Relaxed structures: ZrPtSe3Te

One point defect at a time was put into ZrPtSe3Te: Se vacancy (site 2 of 3); Se-on-Pt antisite. The perfect cell has 24 atoms. Its lattice was held, and the atoms relaxed.

ZrPtSe3Te (P3m1), relaxed in r2SCAN+D3(BJ) (VASP):
{"group": "P3m1", "cell": {"a": 3.818, "c": 11.766}, "sites": [["Pt", "1a", 0, 0, 0.0084], ["Se", "1b", "1/3", "2/3", 0.1191], ["Se", "1b", "1/3", "2/3", 0.6277], ["Se", "1c", "2/3", "1/3", 0.3628], ["Te", "1c", "2/3", "1/3", 0.8876], ["Zr", "1a", 0, 0, 0.4944]]}

ZrPtSe3Te (P3m1), relaxed in PBE+D3(BJ) (VASP):
{"group": "P3m1", "cell": {"a": 3.803, "c": 11.247}, "sites": [["Pt", "1a", 0, 0, 0.0083], ["Se", "1b", "1/3", "2/3", 0.3553], ["Se", "1c", "2/3", "1/3", 0.1244], ["Se", "1c", "2/3", "1/3", 0.6368], ["Te", "1b", "1/3", "2/3", 0.8801], ["Zr", "1a", 0, 0, 0.4951]]}

ZrPtSe3Te (P3m1), relaxed in rev-vdW-DF2 (CP2K):
{"group": "P3m1", "cell": {"a": 3.849, "c": 11.748}, "sites": [["Pt", "1a", 0, 0, 0.9903], ["Se", "1b", "1/3", "2/3", 0.37], ["Se", "1b", "1/3", "2/3", 0.8781], ["Se", "1c", "2/3", "1/3", 0.6395], ["Te", "1c", "2/3", "1/3", 0.1166], ["Zr", "1a", 0, 0, 0.5055]]}

A neutral Se vacancy (site 2 of 3) in ZrPtSe3Te (P3m1), 24-atom cell, relaxed in r2SCAN+D3(BJ) (VASP):
{"group": "P3m1", "cell": {"a": 7.637, "c": 11.766}, "sites": [["Pt", "1b", "1/3", "2/3", 0.0105], ["Pt", "3d", 0.3487, 0.1743, 0.005], ["Se", "1a", 0, 0, 0.6281], ["Se", "1c", "2/3", "1/3", 0.3628], ["Se", "3d", 0.1672, 0.3344, 0.3629], ["Se", "3d", 0.5006, 0.0012, 0.6286], ["Se", "3d", 0.5017, 0.0035, 0.1191], ["Te", "1c", "2/3", "1/3", 0.8744], ["Te", "3d", 0.165, 0.3301, 0.8915], ["Zr", "1b", "1/3", "2/3", 0.4964], ["Zr", "3d", 0.3326, 0.1663, 0.494]]}

A neutral Se vacancy (site 2 of 3) in ZrPtSe3Te (P3m1), 24-atom cell, relaxed in PBE+D3(BJ) (VASP):
{"group": "P3m1", "cell": {"a": 7.606, "c": 11.247}, "sites": [["Pt", "1b", "1/3", "2/3", 0.0101], ["Pt", "3d", 0.346, 0.173, 0.0054], ["Se", "1a", 0, 0, 0.6369], ["Se", "1c", "2/3", "1/3", 0.3556], ["Se", "3d", 0.1675, 0.335, 0.3561], ["Se", "3d", 0.5008, 0.0017, 0.6376], ["Se", "3d", 0.5013, 0.0026, 0.1245], ["Te", "1c", "2/3", "1/3", 0.8689], ["Te", "3d", 0.1651, 0.3302, 0.8841], ["Zr", "1b", "1/3", "2/3", 0.4969], ["Zr", "3d", 0.3323, 0.1661, 0.4946]]}

A neutral Se vacancy (site 2 of 3) in ZrPtSe3Te (P3m1), 24-atom cell, relaxed in rev-vdW-DF2 (CP2K):
{"group": "P3m1", "cell": {"a": 7.698, "c": 11.748}, "sites": [["Pt", "1b", "1/3", "2/3", 0.0118], ["Pt", "3d", 0.3489, 0.1745, 0.0063], ["Se", "1a", 0, 0, 0.6304], ["Se", "1c", "2/3", "1/3", 0.3609], ["Se", "3d", 0.1674, 0.3347, 0.3614], ["Se", "3d", 0.5007, 0.0014, 0.6311], ["Se", "3d", 0.5015, 0.0031, 0.1219], ["Te", "1c", "2/3", "1/3", 0.8693], ["Te", "3d", 0.1652, 0.3304, 0.8873], ["Zr", "1b", "1/3", "2/3", 0.4964], ["Zr", "3d", 0.3325, 0.1662, 0.4942]]}

A neutral Se-on-Pt antisite in ZrPtSe3Te (P3m1), 24-atom cell, relaxed in r2SCAN+D3(BJ) (VASP):
{"group": "P3m1", "cell": {"a": 7.637, "c": 11.766}, "sites": [["Pt", "3d", 0.0018, 0.5009, 0.0082], ["Se", "1a", 0, 0, 0.0143], ["Se", "1b", "1/3", "2/3", 0.3649], ["Se", "1c", "2/3", "1/3", 0.1188], ["Se", "1c", "2/3", "1/3", 0.6265], ["Se", "3d", 0.1663, 0.3326, 0.6271], ["Se", "3d", 0.1798, 0.3596, 0.1272], ["Se", "3d", 0.3332, 0.1666, 0.3623], ["Te", "1b", "1/3", "2/3", 0.8858], ["Te", "3d", 0.3426, 0.1713, 0.8797], ["Zr", "1a", 0, 0, 0.4936], ["Zr", "3d", 0.0001, 0.5001, 0.4943]]}

A neutral Se-on-Pt antisite in ZrPtSe3Te (P3m1), 24-atom cell, relaxed in PBE+D3(BJ) (VASP):
{"group": "P3m1", "cell": {"a": 7.606, "c": 11.247}, "sites": [["Pt", "3d", 0.0016, 0.5008, 0.0078], ["Se", "1a", 0, 0, 0.0159], ["Se", "1b", "1/3", "2/3", 0.3579], ["Se", "1c", "2/3", "1/3", 0.1234], ["Se", "1c", "2/3", "1/3", 0.6358], ["Se", "3d", 0.1664, 0.3327, 0.6355], ["Se", "3d", 0.1791, 0.3582, 0.1324], ["Se", "3d", 0.3335, 0.1667, 0.3548], ["Te", "1b", "1/3", "2/3", 0.878], ["Te", "3d", 0.3402, 0.1701, 0.873], ["Zr", "1a", 0, 0, 0.494], ["Zr", "3d", 0.5, 0, 0.4948]]}

A neutral Se-on-Pt antisite in ZrPtSe3Te (P3m1), 24-atom cell, relaxed in rev-vdW-DF2 (CP2K):
{"group": "P3m1", "cell": {"a": 7.698, "c": 11.748}, "sites": [["Pt", "3d", 0.0015, 0.5008, 0.0089], ["Se", "1a", 0, 0, 0.0163], ["Se", "1b", "1/3", "2/3", 0.3629], ["Se", "1c", "2/3", "1/3", 0.1208], ["Se", "1c", "2/3", "1/3", 0.6295], ["Se", "3d", 0.1663, 0.3326, 0.6294], ["Se", "3d", 0.1798, 0.3597, 0.1297], ["Se", "3d", 0.3335, 0.1667, 0.3601], ["Te", "1b", "1/3", "2/3", 0.8812], ["Te", "3d", 0.3416, 0.1708, 0.8762], ["Zr", "1a", 0, 0, 0.4935], ["Zr", "3d", 0.5, 0, 0.4943]]}
